Magnetic moments of Er3Co3Hg (Cmcm)

The starting structure is that of Tb3Co3Ga (Cmcm), with Tb replaced by Er, and Ga replaced by Hg.

Method
VASP relaxed the atoms and the lattice in PBE, with PBE PAW potentials (Co, Er_3, Hg), a 520 eV cutoff, Gaussian smearing of 0.1 eV and 5×4×2 k-points along the computed cell's own vectors. The spins are collinear and spin–orbit coupling is left out, so no moment has an orbital part. An atom's moment is the part within a sphere round it, so the atoms' moments needn't add up to the cell's. In a test, such moments on V to Ni lay typically 0.2 to 0.4 μB from measured ordered moments. In a test, a search of spin orders like the one below ended with antiparallel spins for three in four known antiferromagnets, and with parallel ones for seven in eight ferromagnets.

Computing times, on virtual CPUs of a shared Intel Xeon server
Method | k-points | Work | Runs | Total CPU time
PBE (VASP) | 5×4×2 | 1 cell of 28 atoms, relaxed | 8 | 23 h
A total includes any relaxation, mostly from another method's geometry, and further runs for band edges, spin states, other properties or references, whose cells and meshes can differ.

The 4f electrons of Er are frozen in the core, as in Er³⁺, so no computed moment includes theirs. By Hund's rules the free ion has 9 μB, from spin and orbit together, and a crystal's field can lower that. The PBE formation energy is against the pure elements, each relaxed by the same method, and has no fitted corrections. In a test on known compounds, such values lay typically 0.05 eV per atom from measured enthalpies, and over 0.18 in one case of ten. It doesn't show whether the crystal is stable against other compounds.

Results
Property | Method and value
Net spin moment of the 28-atom cell, without the 4f electrons of Er | PBE gives 0.00 μB
Formation energy | PBE gives −0.272 eV/atom
Volume | PBE gives 19.31 Å³ per atom

In PBE the state given has antiparallel spins that cancel, and no gap or one of under 0.1 eV. Its spins started with sizes of 2.5 μB on Co. The cell was doubled to hold this order. The crystal was first relaxed from a start with parallel spins, and two other patterns of signs were then tried at that geometry. The lower lay 7 meV per atom of Co below the first state, so it was relaxed in its turn and is the one given. The first had parallel spins, with a net moment of 3.99 μB for this cell. So small a difference leaves the true order open. The relaxation kept the symmetry of the atoms and their starting spins. Any distortions of under 0.02 Å were then averaged out.

Structure
The crystal is orthorhombic (Cmcm). Its 28-atom cell in extended XYZ format, in Å:
28
Lattice="2.1117 -4.9252 0 6.3352 4.9253 0 0 0 12.9989" pbc="T T T"
Co 4.223 -0.993 11.627
Co 2.112 -3.933 1.372
Co 4.223 -0.993 7.871
Co 2.112 -3.933 5.128
Co 4.223 -2.171 9.749
Co 2.112 -2.754 3.25
Co 6.335 3.933 11.627
Co 4.223 0.993 1.372
Co 6.335 3.933 7.871
Co 4.223 0.993 5.128
Co 6.335 2.754 9.749
Co 4.223 2.171 3.25
Er 2.112 -2.965 11.657
Er 4.223 -1.961 1.342
Er 2.112 -2.965 7.841
Er 4.223 -1.961 5.157
Er 2.112 -0.13 9.749
Er 2.112 0.13 3.25
Er 4.223 1.961 11.657
Er 6.335 2.965 1.342
Er 4.223 1.961 7.841
Er 6.335 2.965 5.157
Er 6.335 -0.13 9.749
Er 6.335 0.13 3.25
Hg 2.112 0 0
Hg 2.112 0 6.499
Hg 6.335 0 0
Hg 6.335 0 6.499

Spin moments in μB, without the 4f electrons of Er, in the same order of atoms:
PBE: 0.56 0.56 0.56 0.56 0.68 0.68 −0.56 −0.56 −0.56 −0.56 −0.68 −0.68 0.00 0.00 0.00 0.00 −0.06 −0.06 0.00 0.00 0.00 0.00 0.06 0.06 0.00 0.00 0.00 0.00